Relaxed structures: CoPtNi6

In CoPtNi6, every Ni atom was replaced by Fe or Cu. Each began in the structure of CoPtNi6, and the atoms and the lattice relaxed within its symmetry.

CoPtNi6 (P-6m2), spin-polarized, relaxed in LDA (VASP):
{"group": "P-6m2", "cell": {"a": 4.965, "c": 4.042}, "sites": [["Co", "1a", 0, 0, 0], ["Ni", "3j", 0.5049, 0.0099, 0], ["Ni", "3k", 0.3311, 0.1656, 0.5], ["Pt", "1d", "1/3", "2/3", 0.5]]}

CoPtNi6 (P-6m2), spin-polarized, relaxed in rMS-RPBEl (VASP):
{"group": "P-6m2", "cell": {"a": 5.027, "c": 4.113}, "sites": [["Co", "1a", 0, 0, 0], ["Ni", "3j", 0.5036, 0.0072, 0], ["Ni", "3k", 0.3321, 0.1661, 0.5], ["Pt", "1d", "1/3", "2/3", 0.5]]}

CoPtNi6 (P-6m2), spin-polarized, relaxed in r2SCAN+rVV10 (our DFT code):
{"group": "P-6m2", "cell": {"a": 5.018, "c": 4.093}, "sites": [["Co", "1a", 0, 0, 0], ["Ni", "3j", 0.5043, 0.0087, 0], ["Ni", "3k", 0.3318, 0.1659, 0.5], ["Pt", "1d", "1/3", "2/3", 0.5]]}

CoPtNi6 (P-6m2), spin-polarized, relaxed in HISS (our DFT code):
{"group": "P-6m2", "cell": {"a": 5.212, "c": 4.326}, "sites": [["Co", "1a", 0, 0, 0], ["Ni", "3j", 0.5029, 0.0058, 0], ["Ni", "3k", 0.3388, 0.1694, 0.5], ["Pt", "1d", "1/3", "2/3", 0.5]]}

CoPtFe6 (P-6m2), spin-polarized, not the ground state, relaxed in PBEsol (our DFT code):
{"group": "P-6m2", "cell": {"a": 5.061, "c": 4.3}, "sites": [["Co", "1a", 0, 0, 0], ["Fe", "3j", 0.5021, 0.0041, 0], ["Fe", "3k", 0.3267, 0.1633, 0.5], ["Pt", "1d", "1/3", "2/3", 0.5]]}

CoPtFe6 (P-6m2), spin-polarized, not the ground state, relaxed in r2SCAN+rVV10 (our DFT code):
{"group": "P-6m2", "cell": {"a": 5.105, "c": 4.406}, "sites": [["Co", "1a", 0, 0, 0], ["Fe", "3j", 0.0007, 0.5003, 0], ["Fe", "3k", 0.3263, 0.1631, 0.5], ["Pt", "1d", "1/3", "2/3", 0.5]]}

CoPtFe6 (P-6m2), spin-polarized, not the ground state, relaxed in HISS (our DFT code):
{"group": "P-6m2", "cell": {"a": 5.302, "c": 4.583}, "sites": [["Co", "1a", 0, 0, 0], ["Fe", "3j", 0.5019, 0.0037, 0], ["Fe", "3k", 0.3351, 0.1676, 0.5], ["Pt", "1d", "1/3", "2/3", 0.5]]}

CoPtCu6 (P-6m2), spin-polarized, relaxed in r2SCAN (our DFT code):
{"group": "P-6m2", "cell": {"a": 5.153, "c": 4.201}, "sites": [["Co", "1a", 0, 0, 0], ["Cu", "3j", 0.5036, 0.0073, 0], ["Cu", "3k", 0.3337, 0.1668, 0.5], ["Pt", "1d", "1/3", "2/3", 0.5]]}

CoPtCu6 (P-6m2), spin-polarized, relaxed in LDA (VASP):
{"group": "P-6m2", "cell": {"a": 5.075, "c": 4.113}, "sites": [["Co", "1a", 0, 0, 0], ["Cu", "3j", 0.5047, 0.0094, 0], ["Cu", "3k", 0.3293, 0.1647, 0.5], ["Pt", "1d", "1/3", "2/3", 0.5]]}

CoPtCu6 (P-6m2), spin-polarized, relaxed in rMS-RPBEl (VASP):
{"group": "P-6m2", "cell": {"a": 5.149, "c": 4.203}, "sites": [["Co", "1a", 0, 0, 0], ["Cu", "3j", 0.5025, 0.005, 0], ["Cu", "3k", 0.3336, 0.1668, 0.5], ["Pt", "1d", "1/3", "2/3", 0.5]]}

CoPtCu6 (P-6m2), spin-polarized, relaxed in r2SCAN+rVV10 (our DFT code):
{"group": "P-6m2", "cell": {"a": 5.132, "c": 4.182}, "sites": [["Co", "1a", 0, 0, 0], ["Cu", "3j", 0.5038, 0.0075, 0], ["Cu", "3k", 0.3337, 0.1668, 0.5], ["Pt", "1d", "1/3", "2/3", 0.5]]}

CoPtCu6 (P-6m2), spin-polarized, relaxed in HSE06 (our DFT code):
{"group": "P-6m2", "cell": {"a": 5.204, "c": 4.292}, "sites": [["Co", "1a", 0, 0, 0], ["Cu", "3j", 0.5016, 0.0032, 0], ["Cu", "3k", 0.336, 0.168, 0.5], ["Pt", "1d", "1/3", "2/3", 0.5]]}

CoPtCu6 (P-6m2), spin-polarized, relaxed in HISS (our DFT code):
{"group": "P-6m2", "cell": {"a": 5.198, "c": 4.294}, "sites": [["Co", "1a", 0, 0, 0], ["Cu", "3j", 0.5012, 0.0025, 0], ["Cu", "3k", 0.3368, 0.1684, 0.5], ["Pt", "1d", "1/3", "2/3", 0.5]]}

CoPtCu6 (P-6m2), held on the lattice of CoPtNi6, spin-polarized, relaxed in r2SCAN (our DFT code):
{"group": "P-6m2", "cell": {"a": 5.035, "c": 4.108}, "sites": [["Co", "1a", 0, 0, 0], ["Cu", "3j", 0.5043, 0.0085, 0], ["Cu", "3k", 0.3335, 0.1667, 0.5], ["Pt", "1d", "1/3", "2/3", 0.5]]}

CoPtCu6 (P-6m2), held on the lattice of CoPtNi6, spin-polarized, relaxed in PBEsol (our DFT code):
{"group": "P-6m2", "cell": {"a": 5.01, "c": 4.086}, "sites": [["Co", "1a", 0, 0, 0], ["Cu", "3j", 0.5045, 0.009, 0], ["Cu", "3k", 0.3305, 0.1652, 0.5], ["Pt", "1d", "1/3", "2/3", 0.5]]}

CoPtCu6 (P-6m2), held on the lattice of CoPtNi6, spin-polarized, relaxed in r2SCAN+rVV10 (our DFT code):
{"group": "P-6m2", "cell": {"a": 5.018, "c": 4.093}, "sites": [["Co", "1a", 0, 0, 0], ["Cu", "3j", 0.5043, 0.0087, 0], ["Cu", "3k", 0.3334, 0.1667, 0.5], ["Pt", "1d", "1/3", "2/3", 0.5]]}

CoPtCu6 (P-6m2), held on the lattice of CoPtNi6, spin-polarized, relaxed in HISS (our DFT code):
{"group": "P-6m2", "cell": {"a": 5.212, "c": 4.325}, "sites": [["Co", "1a", 0, 0, 0], ["Cu", "3j", 0.501, 0.0019, 0], ["Cu", "3k", 0.3369, 0.1685, 0.5], ["Pt", "1d", "1/3", "2/3", 0.5]]}
